Relaxed structures: Hf3Pb

In Hf3Pb, a fraction x of the Hf atoms was replaced by Pt. Every composition used one cell of 8 atoms with 6 of these sites, and the atoms and the lattice relaxed.

Hf3Pb (Pm-3m), relaxed in BEEF-vdW (VASP):
{"group": "Pm-3m", "cell": {"a": 4.484}, "sites": [["Hf", "3c", 0, 0.5, 0.5], ["Pb", "1a", 0, 0, 0]]}

Hf3Pb (Pm-3m), relaxed in HSE06 (our DFT code):
{"group": "Pm-3m", "cell": {"a": 4.471}, "sites": [["Hf", "3c", 0, 0.5, 0.5], ["Pb", "1a", 0, 0, 0]]}

Hf3Pb (Pm-3m), relaxed in optB88-vdW (CP2K):
{"group": "Pm-3m", "cell": {"a": 4.487}, "sites": [["Hf", "3c", 0, 0.5, 0.5], ["Pb", "1a", 0, 0, 0]]}

Hf3Pb (Pm-3m), relaxed in LDA (SIESTA):
{"group": "Pm-3m", "cell": {"a": 4.371}, "sites": [["Hf", "3c", 0, 0.5, 0.5], ["Pb", "1a", 0, 0, 0]]}

Hf2PtPb (P4/mmm), relaxed in r2SCAN (our DFT code):
{"group": "P4/mmm", "cell": {"a": 4.327, "c": 4.261}, "sites": [["Hf", "2e", 0, 0.5, 0.5], ["Pb", "1a", 0, 0, 0], ["Pt", "1c", 0.5, 0.5, 0]]}

Hf2PtPb (P4/mmm), relaxed in PBEsol (our DFT code):
{"group": "P4/mmm", "cell": {"a": 4.297, "c": 4.228}, "sites": [["Hf", "2e", 0, 0.5, 0.5], ["Pb", "1a", 0, 0, 0], ["Pt", "1c", 0.5, 0.5, 0]]}

Hf2PtPb (P4/mmm), relaxed in HSE06 (our DFT code):
{"group": "P4/mmm", "cell": {"a": 4.326, "c": 4.271}, "sites": [["Hf", "2e", 0, 0.5, 0.5], ["Pb", "1a", 0, 0, 0], ["Pt", "1c", 0.5, 0.5, 0]]}

Hf2PtPb (P4/mmm), relaxed in LDA (SIESTA):
{"group": "P4/mmm", "cell": {"a": 4.263, "c": 4.188}, "sites": [["Hf", "2e", 0, 0.5, 0.5], ["Pb", "1a", 0, 0, 0], ["Pt", "1c", 0.5, 0.5, 0]]}

HfPt2Pb (P4/mmm), relaxed in r2SCAN (our DFT code):
{"group": "P4/mmm", "cell": {"a": 4.578, "c": 3.635}, "sites": [["Hf", "1c", 0.5, 0.5, 0], ["Pb", "1a", 0, 0, 0], ["Pt", "2e", 0, 0.5, 0.5]]}

HfPt2Pb (P4/mmm), relaxed in PBEsol (our DFT code):
{"group": "P4/mmm", "cell": {"a": 4.507, "c": 3.676}, "sites": [["Hf", "1c", 0.5, 0.5, 0], ["Pb", "1a", 0, 0, 0], ["Pt", "2e", 0, 0.5, 0.5]]}

HfPt2Pb (P4/mmm), relaxed in BEEF-vdW (VASP):
{"group": "P4/mmm", "cell": {"a": 4.69, "c": 3.606}, "sites": [["Hf", "1c", 0.5, 0.5, 0], ["Pb", "1a", 0, 0, 0], ["Pt", "2e", 0, 0.5, 0.5]]}

HfPt2Pb (P4/mmm), relaxed in HSE06 (our DFT code):
{"group": "P4/mmm", "cell": {"a": 4.562, "c": 3.645}, "sites": [["Hf", "1c", 0.5, 0.5, 0], ["Pb", "1a", 0, 0, 0], ["Pt", "2e", 0, 0.5, 0.5]]}

HfPt2Pb (P4/mmm), relaxed in LDA (SIESTA):
{"group": "P4/mmm", "cell": {"a": 4.477, "c": 3.652}, "sites": [["Hf", "1c", 0.5, 0.5, 0], ["Pb", "1a", 0, 0, 0], ["Pt", "2e", 0, 0.5, 0.5]]}

HfPt5Pb2 (I4/mmm), unstable to distortion according to a learned potential, relaxed in PBEsol (our DFT code):
{"group": "I4/mmm", "cell": {"a": 7.034, "c": 5.808}, "sites": [["Hf", "2b", 0, 0, 0.5], ["Pb", "4c", 0, 0.5, 0], ["Pt", "2a", 0, 0, 0], ["Pt", "8f", 0.25, 0.25, 0.25]]}

HfPt5Pb2 (I4/mmm), unstable to distortion according to a learned potential, relaxed in HSE06 (our DFT code):
{"group": "I4/mmm", "cell": {"a": 7.065, "c": 5.819}, "sites": [["Hf", "2b", 0, 0, 0.5], ["Pb", "4c", 0, 0.5, 0], ["Pt", "2a", 0, 0, 0], ["Pt", "8f", 0.25, 0.25, 0.25]]}

HfPt5Pb2 (I4/mmm), unstable to distortion according to a learned potential, relaxed in LDA (SIESTA):
{"group": "I4/mmm", "cell": {"a": 6.969, "c": 5.817}, "sites": [["Hf", "2b", 0, 0, 0.5], ["Pb", "4c", 0, 0.5, 0], ["Pt", "2a", 0, 0, 0], ["Pt", "8f", 0.25, 0.25, 0.25]]}

Pt3Pb (Pm-3m), relaxed in BEEF-vdW (VASP):
{"group": "Pm-3m", "cell": {"a": 4.163}, "sites": [["Pb", "1a", 0, 0, 0], ["Pt", "3c", 0, 0.5, 0.5]]}

Pt3Pb (Pm-3m), relaxed in HSE06 (our DFT code):
{"group": "Pm-3m", "cell": {"a": 4.078}, "sites": [["Pb", "1a", 0, 0, 0], ["Pt", "3c", 0, 0.5, 0.5]]}
